Relaxed structures: NaBiHfTiO6

In NaBiHfTiO6, every Na atom was replaced by Li or K. Each began in the structure of NaBiHfTiO6, and the atoms and the lattice relaxed within its symmetry.

NaBiHfTiO6 (F-43m), unstable to distortion according to a learned potential, relaxed in PBEsol (VASP):
{"group": "F-43m", "cell": {"a": 7.917}, "sites": [["Bi", "4c", 0.25, 0.25, 0.25], ["Hf", "4a", 0, 0, 0], ["Na", "4d", 0.25, 0.25, 0.75], ["O", "24f", 0, 0, 0.2565], ["Ti", "4b", 0, 0, 0.5]]}
